Relaxed structures from a DFT study of interstitial C in Pb2ZrTiO6 (R3m)

They can include metastable forms and reference structures, such as a clean host or a free molecule. Learned potentials proposed many of the starting structures, and made any amorphous part.

A periodic cell (1 C, 36 O, 12 Pb, 6 Ti and 6 Zr atoms, charge -2), relaxed in HSE06:
61
Lattice="5.7339 -6.621 -4.7477 -2.867 8.2762 -4.7477 5.7339 6.621 4.7477" pbc="T T T"
O 4.323 2.345 -7.613
O 1.573 2.628 -7.454
Ti 2.851 1.633 -6.219
C 1.247 5.247 -5.546
O 5.831 -1.642 -5.307
O 4.31 0.738 -5.304
O 4.246 5.893 -5.348
O 3.177 3.182 -5.213
O 7.052 5.761 -5.216
Pb 5.633 3.269 -4.815
O 1.283 6.417 -4.739
Zr 5.685 -0.028 -3.882
Zr 8.579 4.947 -3.885
Zr 2.821 4.953 -3.931
O 7.318 -0.77 -2.915
O 5.714 1.76 -2.919
O 4.505 4.209 -2.913
O 8.63 6.711 -2.868
O 1.567 9 -2.928
O 4.301 9.045 -2.868
O 4.276 -0.923 -2.782
O 1.447 4.016 -2.834
O 7.202 4.001 -2.82
O 3.094 6.684 -2.802
Pb 5.703 -3.31 -2.479
Pb 2.691 1.648 -2.453
Pb 5.5 6.507 -2.477
Pb 8.485 1.641 -2.437
Pb -0.134 6.6 -2.439
Ti 2.889 -1.671 -1.566
Ti 8.653 -1.683 -1.494
Ti -0.004 3.31 -1.48
Ti 5.709 3.284 -1.521
Ti 2.844 8.256 -1.493
O 8.623 0.014 -0.569
O 2.631 0.157 -0.647
O 7.13 2.412 -0.619
O 4.311 2.518 -0.582
O 10.011 2.588 -0.558
O 5.824 4.937 -0.565
O 1.457 7.5 -0.566
O 2.929 9.941 -0.615
O 4.14 12.569 -0.611
O 1.44 2.59 -0.51
O 4.255 7.372 -0.518
O 7.235 7.483 -0.498
Pb 0.229 -0.073 -0.107
Pb 8.406 4.935 -0.118
Pb 5.736 9.983 -0.128
Pb 5.86 0.01 -0.022
Pb 2.755 4.934 -0.024
Zr 2.902 1.647 0.873
Zr 8.688 1.608 0.862
Zr 5.681 6.667 0.881
O 8.348 3.418 1.717
O 7.265 5.774 1.787
O 4.473 10.795 1.833
O 2.896 3.411 1.893
O 4.298 5.687 1.946
O 5.799 8.282 2.066
Pb 5.861 3.329 2.258

A periodic cell (1 C, 36 O, 12 Pb, 6 Ti and 6 Zr atoms, charge +3, net moment 1 μB), relaxed in HSE06:
61
Lattice="5.7339 -6.621 -4.7477 -2.867 8.2762 -4.7477 5.7339 6.621 4.7477" pbc="T T T"
O 4.242 2.404 -7.687
O 0.613 4.479 -7.077
C 1.42 3.554 -6.74
Ti 3.001 1.485 -6.315
O 2.233 3.558 -5.748
O 4.286 5.769 -5.315
O 7.134 5.761 -5.295
O 5.693 -1.685 -5.228
O 4.276 0.848 -5.141
O 1.375 6.179 -5.015
Pb 3.034 -1.448 -4.898
Pb 5.829 3.442 -4.799
Zr 8.608 5.018 -3.879
Zr 2.813 5.086 -3.913
Zr 5.778 0.136 -3.846
O 4.215 3.928 -2.994
O 1.312 4.018 -2.879
O 6.945 4.24 -2.866
O 8.503 6.713 -2.888
O 1.463 8.902 -2.928
Pb 6.169 -2.891 -2.83
O 4.241 -0.98 -2.839
O 7.253 -0.87 -2.841
O 5.807 1.784 -2.773
O 4.192 9.115 -2.806
O 2.922 6.636 -2.729
O 7.159 9.116 -2.722
Pb 8.877 1.592 -2.629
Pb 2.88 1.937 -2.488
Pb 0.2 6.798 -2.5
Pb 5.83 6.52 -2.447
Ti 8.678 -1.663 -1.499
Ti 5.719 3.311 -1.528
Ti 2.935 8.33 -1.487
Ti 2.911 -1.534 -1.421
Ti -0.014 3.377 -1.412
O 2.678 0.06 -0.635
O 4.268 2.457 -0.605
O 5.473 4.987 -0.63
O 1.416 7.449 -0.551
O 4.314 12.371 -0.577
O 8.579 -0.013 -0.516
O 1.37 2.493 -0.504
O 7.146 7.283 -0.509
O 2.769 9.903 -0.498
O 10.015 2.483 -0.447
O 7.089 2.679 -0.414
O 4.188 7.476 -0.386
Pb 0.218 0.147 -0.185
Pb 3.019 5.183 -0.187
Pb 5.647 -0.029 -0.092
Pb 5.498 9.809 0.194
Zr 8.414 1.599 0.607
Zr 2.902 1.712 0.876
Zr 5.855 6.53 0.868
O 7.261 5.38 1.804
O 2.861 3.395 1.945
O 4.227 5.709 1.929
O 5.63 8.232 1.99
O 4.254 10.612 1.975
Pb 5.75 3.402 2.318

A periodic cell (1 C, 36 O, 12 Pb, 6 Ti and 6 Zr atoms, charge +4), relaxed in DD-RSH-CAM:
61
Lattice="5.7339 -6.621 -4.7477 -2.867 8.2762 -4.7477 5.7339 6.621 4.7477" pbc="T T T"
O 4.186 2.392 -7.578
O 0.641 4.36 -7.127
C 1.436 3.439 -6.799
Ti 3.012 1.387 -6.378
O 2.242 3.442 -5.814
O 4.306 5.784 -5.304
O 7.148 5.769 -5.293
O 5.674 -1.691 -5.221
O 4.254 0.818 -5.218
O 1.384 6.122 -5.078
Pb 3.057 -1.499 -4.843
Pb 5.806 3.461 -4.772
Zr 8.602 4.982 -3.896
Zr 2.804 5.098 -3.918
Zr 5.79 0.15 -3.838
O 4.226 3.993 -2.971
O 1.318 4.032 -2.856
O 6.97 4.205 -2.88
O 1.44 8.934 -2.895
Pb 6.116 -2.842 -2.756
O 4.234 -0.962 -2.839
O 7.241 -0.855 -2.838
O 5.718 1.799 -2.783
O 2.872 6.66 -2.768
O 8.587 6.657 -2.779
O 7.171 9.013 -2.777
O 4.175 9.068 -2.838
Pb 8.889 1.65 -2.605
Pb 0.25 6.764 -2.474
Pb 2.915 1.968 -2.446
Pb 5.716 6.516 -2.433
Ti 8.677 -1.662 -1.492
Ti 5.719 3.313 -1.517
Ti 2.931 8.344 -1.483
Ti 2.887 -1.503 -1.388
Ti -0.014 3.4 -1.423
O 2.692 0.063 -0.565
O 4.245 2.504 -0.565
O 5.542 4.995 -0.631
O 4.322 12.376 -0.573
O 8.6 -0.026 -0.538
O 10.016 2.446 -0.493
O 1.328 2.455 -0.486
O 7.076 2.619 -0.451
O 7.24 7.343 -0.538
O 1.427 7.448 -0.541
O 4.233 7.458 -0.465
O 2.815 9.895 -0.482
Pb 0.181 0.286 -0.267
Pb 5.596 0.004 -0.062
Pb 3.039 5.174 -0.12
Pb 5.527 9.866 0.178
Zr 8.388 1.56 0.596
Zr 5.874 6.564 0.844
Zr 2.872 1.725 0.926
O 7.258 5.456 1.845
O 4.268 5.693 1.904
O 2.832 3.417 1.95
O 5.632 8.232 1.974
O 4.269 10.606 1.966
Pb 5.75 3.481 2.322

A periodic cell (1 C, 36 O, 12 Pb, 6 Ti and 6 Zr atoms, charge +3, net moment 1 μB), relaxed in DD-RSH-CAM:
61
Lattice="5.7339 -6.621 -4.7477 -2.867 8.2762 -4.7477 5.7339 6.621 4.7477" pbc="T T T"
O 4.236 2.328 -7.564
Pb 3.047 5.122 -6.995
Ti 2.953 1.68 -6.314
O 5.794 -1.635 -5.432
O 2.819 3.335 -5.357
Pb 0.295 3.547 -5.294
O 1.364 5.771 -5.307
O 7.149 5.84 -5.255
O 4.28 5.864 -5.26
O 4.196 0.812 -5.244
O 4.581 -4.072 -5.036
Pb 5.821 3.148 -4.764
Pb 2.889 8.225 -4.731
C 5.684 -4.281 -4.517
Zr 5.723 -0.158 -3.994
Zr 8.547 4.858 -3.903
Zr 3.02 4.986 -3.814
O 4.16 -0.902 -2.864
O 7.263 -0.817 -2.867
O 5.682 1.638 -2.888
O 1.389 4.099 -2.949
O 8.478 6.664 -2.861
O 4.369 3.983 -2.802
O 7.059 4.004 -2.832
O 2.764 6.679 -2.811
O 1.488 8.993 -2.829
O 4.181 8.959 -2.83
O 7.068 8.971 -2.685
Pb 8.261 1.449 -2.504
Pb 3.248 1.633 -2.535
Pb 0.198 6.736 -2.512
Pb 5.944 6.728 -2.42
Ti 0.012 3.544 -1.981
Ti 8.702 -1.651 -1.489
Ti 2.894 -1.581 -1.54
Ti 5.751 3.361 -1.441
Ti 2.913 8.278 -1.421
O 2.803 -0.008 -0.556
O 8.61 0.006 -0.572
O 7.151 2.417 -0.544
O 4.232 2.467 -0.532
O 5.741 4.876 -0.488
O 7.178 7.329 -0.498
O 4.23 7.386 -0.468
O 1.39 7.514 -0.527
O 2.822 9.897 -0.541
O 4.219 12.504 -0.542
O 1.054 2.506 -0.309
Pb 8.439 5.199 -0.123
Pb 3.014 14.506 -0.094
Pb 3.03 5.024 -0.008
Zr 8.506 1.574 0.926
Zr 2.962 1.641 0.96
Zr 5.726 6.803 0.954
O 2.75 3.383 1.938
O 4.235 5.687 1.913
O 7.189 5.661 1.869
O 4.356 10.758 1.877
O 8.468 3.252 2.052
O 5.726 8.397 2.071
Pb 5.929 3.479 2.227

A periodic cell (1 C, 36 O, 12 Pb, 6 Ti and 6 Zr atoms, charge +2), relaxed in DD-RSH-CAM:
61
Lattice="5.7339 -6.621 -4.7477 -2.867 8.2762 -4.7477 5.7339 6.621 4.7477" pbc="T T T"
O 4.162 2.384 -7.57
Ti 2.941 1.684 -6.269
O 5.827 -1.593 -5.424
O 2.822 3.302 -5.295
O 7.15 5.78 -5.276
O 4.324 5.851 -5.26
O 4.227 0.823 -5.237
Pb 0.26 3.53 -5.243
O 1.357 5.776 -5.243
Pb 5.859 3.178 -4.761
C 5.163 -4.423 -4.646
Zr 5.735 -0.135 -3.971
Zr 8.59 4.881 -3.898
Zr 3.029 5.02 -3.836
O 5.68 1.656 -2.886
O 8.499 6.662 -2.866
O 4.217 8.996 -2.858
O 4.177 -0.904 -2.847
O 7.264 -0.8 -2.84
O 4.397 3.987 -2.839
O 7.119 3.968 -2.816
O 1.495 4.081 -2.834
O 2.789 6.701 -2.791
O 1.467 9.036 -2.841
Pb 3.227 1.71 -2.59
Pb 8.287 1.467 -2.489
Pb 0.261 6.735 -2.484
O 6.957 8.857 -2.464
Pb 5.938 6.735 -2.403
Pb 5.952 -3.188 -2.325
Ti 0.042 3.553 -1.94
Ti 8.715 -1.665 -1.471
Ti 2.931 -1.595 -1.512
Ti 5.759 3.343 -1.448
Ti 2.973 8.284 -1.436
O 4.167 2.482 -0.562
O 9.985 2.71 -0.63
O 4.255 12.459 -0.566
O 2.737 -0.005 -0.538
O 8.646 -0.013 -0.536
O 7.077 2.343 -0.527
O 5.736 4.841 -0.475
O 4.3 7.418 -0.494
O 1.437 7.537 -0.515
O 2.878 9.9 -0.547
O 7.242 7.239 -0.449
O 0.636 2.458 -0.259
Pb 8.464 5.199 -0.107
Pb 3.074 14.548 -0.094
Pb 5.871 0.067 0.012
Pb 3.037 4.998 0.008
Zr 2.925 1.615 0.933
Zr 8.705 1.593 0.919
Zr 5.756 6.771 0.971
O 4.465 10.831 1.804
O 2.717 3.395 1.877
O 7.202 5.62 1.884
O 4.232 5.7 1.912
O 5.783 8.414 1.997
O 8.538 3.239 2.052
Pb 5.997 3.424 2.22

A periodic cell (1 C, 36 O, 12 Pb, 6 Ti and 6 Zr atoms, charge +1, net moment 1 μB), relaxed in DD-RSH-CAM:
61
Lattice="5.7339 -6.621 -4.7477 -2.867 8.2762 -4.7477 5.7339 6.621 4.7477" pbc="T T T"
O 4.134 2.41 -7.575
Ti 2.934 1.67 -6.254
O 5.813 -1.574 -5.412
O 2.809 3.288 -5.281
O 7.155 5.775 -5.28
O 4.231 0.818 -5.241
Pb 0.216 3.531 -5.213
O 1.354 5.749 -5.244
O 4.356 5.861 -5.214
Pb 2.782 -1.44 -4.835
Pb 5.88 3.2 -4.757
C 5.125 -4.438 -4.609
Zr 5.752 -0.12 -3.946
Zr 8.61 4.921 -3.904
Zr 3.006 5.016 -3.862
O 4.194 -0.937 -2.857
O 5.652 1.668 -2.883
O 4.38 3.983 -2.851
O 8.492 6.678 -2.862
O 4.219 8.992 -2.858
O 7.271 -0.805 -2.84
O 7.116 3.979 -2.835
O 1.481 4.07 -2.809
O 2.779 6.695 -2.798
O 1.46 9.044 -2.835
Pb 3.227 1.749 -2.598
Pb 8.39 1.477 -2.469
Pb 0.265 6.719 -2.464
O 6.957 8.856 -2.451
Pb 5.859 -3.247 -2.404
Pb 5.921 6.741 -2.398
Ti 0.026 3.527 -1.891
Ti 8.685 -1.707 -1.47
Ti 2.916 -1.592 -1.488
Ti 5.772 3.343 -1.459
Ti 2.979 8.294 -1.45
O 9.941 2.726 -0.678
O 8.632 -0.011 -0.553
O 4.156 2.493 -0.567
O 4.3 12.396 -0.573
O 2.766 -0.011 -0.534
O 7.075 2.351 -0.544
O 5.732 4.842 -0.485
O 4.309 7.424 -0.51
O 1.438 7.536 -0.52
O 2.886 9.9 -0.545
O 7.244 7.238 -0.447
O 0.652 2.455 -0.255
Pb 2.995 14.665 -0.097
Pb 5.928 0.069 0.005
Pb 3.038 4.987 0.025
Zr 2.921 1.612 0.929
Zr 8.79 1.611 0.892
Zr 5.765 6.75 0.964
O 4.459 10.827 1.818
O 2.744 3.401 1.879
O 7.211 5.619 1.894
O 4.227 5.722 1.902
O 8.515 3.246 2.037
O 5.759 8.4 1.979
Pb 6.035 3.398 2.215

A periodic cell (1 C, 36 O, 12 Pb, 6 Ti and 6 Zr atoms), relaxed in DD-RSH-CAM:
61
Lattice="5.7339 -6.621 -4.7477 -2.867 8.2762 -4.7477 5.7339 6.621 4.7477" pbc="T T T"
O 4.268 2.513 -7.643
O 1.577 2.55 -7.487
Pb 3.204 4.72 -7.23
Ti 2.846 1.629 -6.196
C 1.287 5.359 -5.58
O 5.776 -1.639 -5.3
O 4.357 0.783 -5.324
O 4.254 5.867 -5.319
O 3.191 3.207 -5.23
O 7.072 5.788 -5.228
Pb 5.655 3.196 -4.791
O 1.258 6.343 -4.812
Pb -2.666 8.229 -4.769
Zr 2.898 4.94 -3.852
Zr 8.562 4.956 -3.907
Zr 5.624 -0.065 -3.815
O 7.232 -0.829 -2.887
O 5.746 1.755 -2.897
O 4.509 4.171 -2.888
O 8.716 6.737 -2.875
O 4.284 9.141 -2.918
O 4.192 -0.89 -2.761
O 7.198 4.04 -2.82
O 1.456 4.126 -2.805
O 3.135 6.709 -2.761
O 1.577 9.03 -2.835
Pb 8.4 1.645 -2.472
Pb 2.61 1.651 -2.486
Pb 3.078 11.416 -2.493
Pb -0.203 6.507 -2.388
Pb 5.598 6.542 -2.44
Ti 2.763 -1.576 -1.599
Ti 8.661 -1.68 -1.485
Ti -0.031 3.321 -1.511
Ti 5.689 3.288 -1.524
Ti 2.81 8.2 -1.531
O 2.612 0.171 -0.62
O 7.118 2.417 -0.636
O 4.319 2.543 -0.553
O 10.022 2.548 -0.594
O 5.817 4.972 -0.563
O 3.032 9.942 -0.58
O 4.216 12.523 -0.614
O 8.516 0.004 -0.542
O 1.394 2.6 -0.542
O 1.532 7.466 -0.522
O 7.252 7.494 -0.508
O 4.414 7.555 -0.542
Pb 6.076 0.05 -0.072
Pb 8.384 4.919 -0.122
Pb 5.538 9.738 -0.073
Pb 2.635 4.889 -0.042
Zr 3.004 1.606 0.84
Zr 8.753 1.664 0.868
Zr 5.615 6.57 0.888
O 8.296 3.453 1.677
O 7.239 5.84 1.818
O 4.463 10.805 1.839
O 2.757 3.395 1.886
O 5.801 8.389 1.876
O 4.194 5.739 1.954

A periodic cell (1 C, 36 O, 12 Pb, 6 Ti and 6 Zr atoms, charge -1, net moment 1 μB), relaxed in DD-RSH-CAM:
61
Lattice="5.7339 -6.621 -4.7477 -2.867 8.2762 -4.7477 5.7339 6.621 4.7477" pbc="T T T"
O 4.293 2.434 -7.647
O 1.577 2.579 -7.475
Pb 3.02 4.813 -7.184
Ti 2.851 1.625 -6.217
C 1.277 5.312 -5.562
O 5.799 -1.634 -5.305
O 4.353 0.784 -5.329
O 4.264 5.859 -5.344
O 3.173 3.199 -5.241
O 7.079 5.797 -5.237
Pb 5.626 3.228 -4.794
O 1.278 6.395 -4.8
Pb -2.64 8.183 -4.797
Zr 8.564 4.941 -3.898
Zr 2.862 4.965 -3.883
Zr 5.631 -0.051 -3.848
O 7.246 -0.81 -2.906
O 5.757 1.76 -2.905
O 4.488 4.172 -2.888
O 8.696 6.725 -2.878
O 1.577 9.022 -2.872
O 4.275 9.14 -2.908
O 4.204 -0.88 -2.779
O 1.424 4.104 -2.839
O 7.169 4.053 -2.838
O 3.124 6.73 -2.797
Pb 2.63 1.618 -2.451
Pb 8.39 1.575 -2.462
Pb -0.171 6.531 -2.416
Pb 5.568 6.514 -2.433
Ti 2.824 -1.623 -1.582
Ti 8.667 -1.691 -1.497
Ti -0.027 3.305 -1.491
Ti 5.692 3.28 -1.523
Ti 2.838 8.226 -1.498
O 8.533 0.014 -0.557
O 2.615 0.166 -0.625
O 7.136 2.447 -0.638
O 4.336 2.52 -0.564
O 10.047 2.547 -0.569
O 5.814 4.963 -0.565
O 4.352 7.469 -0.552
O 2.977 9.945 -0.593
O 4.202 12.527 -0.61
O 1.44 2.615 -0.546
O 1.517 7.477 -0.546
O 7.254 7.488 -0.515
Pb 8.36 4.906 -0.108
Pb 5.682 9.899 -0.054
Pb 5.969 0.026 -0.019
Pb 2.655 4.888 -0.025
Zr 2.959 1.63 0.871
Zr 8.733 1.634 0.854
Zr 5.631 6.617 0.895
O 8.332 3.434 1.696
O 7.237 5.803 1.803
O 4.467 10.792 1.843
O 2.843 3.422 1.883
O 5.827 8.366 1.949
O 4.212 5.761 1.956
Pb 5.942 3.161 2.266

A periodic cell (1 C, 36 O, 12 Pb, 6 Ti and 6 Zr atoms, charge -2), relaxed in DD-RSH-CAM:
61
Lattice="5.7339 -6.621 -4.7477 -2.867 8.2762 -4.7477 5.7339 6.621 4.7477" pbc="T T T"
O 4.317 2.369 -7.635
O 1.571 2.585 -7.461
Ti 2.847 1.628 -6.217
C 1.278 5.289 -5.545
O 4.294 5.845 -5.351
O 5.788 -1.643 -5.315
O 4.344 0.772 -5.326
O 7.107 5.797 -5.266
O 3.142 3.174 -5.223
Pb 5.606 3.251 -4.79
Pb 0.03 3.399 -4.846
O 1.295 6.451 -4.762
Pb -2.628 8.174 -4.818
Zr 5.664 -0.034 -3.874
Zr 8.575 4.938 -3.877
Zr 2.82 4.968 -3.919
O 7.272 -0.817 -2.912
O 5.743 1.759 -2.923
O 7.156 4.039 -2.85
O 4.473 4.171 -2.903
O 8.671 6.712 -2.878
O 1.566 8.993 -2.923
O 4.282 9.084 -2.882
O 4.229 -0.89 -2.797
O 1.409 4.057 -2.845
O 3.114 6.708 -2.82
Pb 5.743 -3.328 -2.459
Pb 5.495 6.501 -2.45
Pb 8.482 1.625 -2.41
Pb 2.675 1.66 -2.416
Pb -0.132 6.586 -2.417
Ti 2.886 -1.662 -1.564
Ti 8.657 -1.682 -1.494
Ti -0.01 3.308 -1.478
Ti 5.705 3.285 -1.525
Ti 2.845 8.259 -1.488
O 8.592 0.013 -0.576
O 2.61 0.161 -0.642
O 4.336 2.488 -0.588
O 7.152 2.453 -0.636
O 10.031 2.544 -0.57
O 5.797 4.935 -0.583
O 4.285 7.394 -0.553
O 1.48 7.469 -0.578
O 2.907 9.935 -0.615
O 4.178 12.52 -0.603
O 1.46 2.607 -0.536
O 7.258 7.448 -0.508
Pb 8.375 4.915 -0.093
Pb 5.859 0.03 0.007
Pb 2.755 4.945 0.011
Zr 8.702 1.609 0.873
Zr 2.913 1.652 0.877
Zr 5.673 6.681 0.888
O 8.382 3.415 1.721
O 7.22 5.727 1.787
O 4.446 10.766 1.847
O 2.923 3.424 1.878
O 4.239 5.738 1.911
O 5.827 8.295 2.052
Pb 5.872 3.308 2.298

A periodic cell (1 C, 36 O, 12 Pb, 6 Ti and 6 Zr atoms, charge +3, net moment 1 μB), relaxed in DD-RSH-CAM:
61
Lattice="5.7339 -6.621 -4.7477 -2.867 8.2762 -4.7477 5.7339 6.621 4.7477" pbc="T T T"
O 4.253 2.4 -7.693
O 0.619 4.436 -7.104
C 1.42 3.524 -6.762
Ti 2.999 1.467 -6.323
O 2.223 3.537 -5.776
O 7.137 5.743 -5.314
O 4.288 5.78 -5.314
O 5.698 -1.705 -5.214
O 4.285 0.774 -5.173
O 1.38 6.156 -5.056
Pb 3.05 -1.433 -4.86
Pb 5.809 3.462 -4.769
Zr 8.612 5.007 -3.874
Zr 2.797 5.102 -3.915
Zr 5.787 0.153 -3.836
O 4.209 3.971 -2.987
O 1.316 4.018 -2.877
O 6.946 4.227 -2.874
O 8.488 6.702 -2.911
O 1.459 8.933 -2.917
Pb 6.158 -2.863 -2.798
O 4.241 -0.973 -2.836
O 7.243 -0.865 -2.833
O 5.762 1.804 -2.788
O 2.873 6.668 -2.764
O 4.186 9.093 -2.83
O 7.163 9.095 -2.735
Pb 8.91 1.602 -2.597
Pb 2.881 1.975 -2.466
Pb 0.21 6.809 -2.469
Pb 5.839 6.509 -2.42
Ti 8.675 -1.664 -1.495
Ti 5.722 3.304 -1.513
Ti 2.939 8.334 -1.487
Ti 2.912 -1.514 -1.415
Ti -0.021 3.376 -1.404
O 2.703 0.064 -0.612
O 4.253 2.479 -0.607
O 5.495 4.974 -0.619
O 1.42 7.449 -0.55
O 4.31 12.392 -0.58
O 8.59 -0.025 -0.516
O 1.364 2.478 -0.522
O 10.014 2.461 -0.481
O 7.147 7.248 -0.511
O 2.797 9.903 -0.51
O 7.075 2.625 -0.438
O 4.19 7.455 -0.427
Pb 0.248 0.14 -0.164
Pb 3.031 5.194 -0.156
Pb 5.629 -0.017 -0.063
Pb 5.517 9.835 0.2
Zr 8.405 1.584 0.593
Zr 2.898 1.735 0.888
Zr 5.858 6.524 0.875
O 7.262 5.426 1.836
O 2.838 3.419 1.938
O 4.213 5.715 1.919
O 5.608 8.239 1.955
O 4.271 10.622 1.968
Pb 5.764 3.407 2.354

A periodic cell (36 O, 12 Pb, 6 Ti and 6 Zr atoms), relaxed in DD-RSH-CAM:
60
Lattice="5.7339 -6.621 -4.7477 -2.867 8.2762 -4.7477 5.7339 6.621 4.7477" pbc="T T T"
O 4.239 2.436 -7.644
Ti 2.813 1.646 -6.229
O 5.744 -1.658 -5.321
O 4.309 0.839 -5.331
O 2.903 3.307 -5.326
O 1.41 5.79 -5.313
O 4.3 5.799 -5.336
O 7.141 5.801 -5.299
Pb -0.019 3.317 -4.71
Pb 5.701 3.285 -4.726
Pb -2.799 8.256 -4.718
Pb 2.934 8.28 -4.724
Zr 5.658 -0.013 -3.858
Zr 8.582 4.95 -3.853
Zr 2.846 4.961 -3.86
O 4.181 -0.897 -2.864
O 7.213 -0.853 -2.895
O 5.752 1.751 -2.878
O 1.376 4.063 -2.875
O 4.408 4.121 -2.876
O 7.099 4.07 -2.873
O 2.935 6.718 -2.874
O 8.666 6.712 -2.875
O 1.527 9.036 -2.867
O 7.268 9.048 -2.855
O 4.225 9.075 -2.89
Pb 5.82 -3.317 -2.384
Pb 2.714 1.649 -2.403
Pb 8.464 1.611 -2.394
Pb -0.113 6.626 -2.39
Pb 5.616 6.57 -2.396
Pb 2.985 11.559 -2.392
Ti 2.89 -1.655 -1.487
Ti 8.632 -1.669 -1.478
Ti -0.051 3.308 -1.475
Ti 5.694 3.292 -1.482
Ti 2.826 8.269 -1.478
O 2.812 -0.01 -0.578
O 8.552 -0.003 -0.58
O 1.416 2.486 -0.58
O 4.304 2.491 -0.569
O 7.144 2.483 -0.576
O 10.037 2.499 -0.561
O 5.75 4.961 -0.576
O 4.301 7.45 -0.581
O 1.46 7.456 -0.557
O 2.894 9.927 -0.577
O 4.297 12.418 -0.586
O 7.196 7.46 -0.55
Pb 8.479 4.945 0.012
Pb 2.756 4.971 0.022
Zr 8.638 1.635 0.888
Zr 2.901 1.656 0.895
Zr 5.67 6.61 0.894
O 2.8 3.415 1.874
O 8.522 3.399 1.859
O 4.176 5.746 1.885
O 7.215 5.752 1.862
O 5.758 8.371 1.876
O 4.405 10.724 1.875

A periodic cell (1 C, 36 O, 12 Pb, 6 Ti and 6 Zr atoms, charge +3, atomic moments summing to 0.9 μB), relaxed in r2SCAN:
61
Lattice="5.7339 -6.621 -4.7477 -2.867 8.2762 -4.7477 5.7339 6.621 4.7477" pbc="T T T"
O 4.224 2.412 -7.636
O 0.609 4.496 -7.061
C 1.418 3.554 -6.728
Ti 2.998 1.479 -6.319
O 2.253 3.55 -5.728
O 4.292 5.757 -5.295
O 7.141 5.759 -5.276
O 5.708 -1.671 -5.219
O 4.259 0.84 -5.142
O 1.385 6.179 -5.001
Pb 3.039 -1.508 -4.924
Pb 5.836 3.452 -4.852
Zr 5.792 0.13 -3.858
Zr 8.61 5.005 -3.889
Zr 2.822 5.077 -3.928
O 4.222 3.927 -2.97
Pb 6.154 -2.904 -2.86
O 1.321 4.018 -2.873
O 6.937 4.26 -2.857
O 8.518 6.725 -2.862
O 1.462 8.885 -2.92
O 4.25 -1.011 -2.841
O 7.258 -0.861 -2.814
O 5.805 1.768 -2.758
O 4.195 9.132 -2.789
Pb 8.853 1.57 -2.655
O 2.944 6.628 -2.708
O 7.155 9.114 -2.72
Pb 2.891 1.9 -2.497
Pb 5.8 6.54 -2.488
Pb 0.201 6.762 -2.532
Ti 5.71 3.337 -1.558
Ti 8.674 -1.654 -1.515
Ti 2.926 8.325 -1.505
Ti 2.909 -1.56 -1.443
Ti -0.004 3.37 -1.439
O 2.663 0.054 -0.626
O 4.26 2.449 -0.588
O 5.466 5.024 -0.625
O 4.316 12.354 -0.572
O 8.574 -0.012 -0.493
O 1.373 2.487 -0.485
O 1.409 7.44 -0.548
O 7.164 7.351 -0.506
O 2.749 9.904 -0.473
O 10.027 2.499 -0.41
O 7.09 2.712 -0.402
O 4.192 7.484 -0.358
Pb 0.193 0.148 -0.208
Pb 3.023 5.166 -0.226
Pb 5.646 -0.004 -0.143
Pb 5.487 9.812 0.166
Zr 8.411 1.626 0.6
Zr 2.897 1.707 0.871
Zr 5.864 6.54 0.86
O 7.263 5.37 1.798
O 2.88 3.398 1.942
O 4.239 5.734 1.948
O 5.627 8.241 2.02
O 4.252 10.616 1.998
Pb 5.736 3.388 2.286
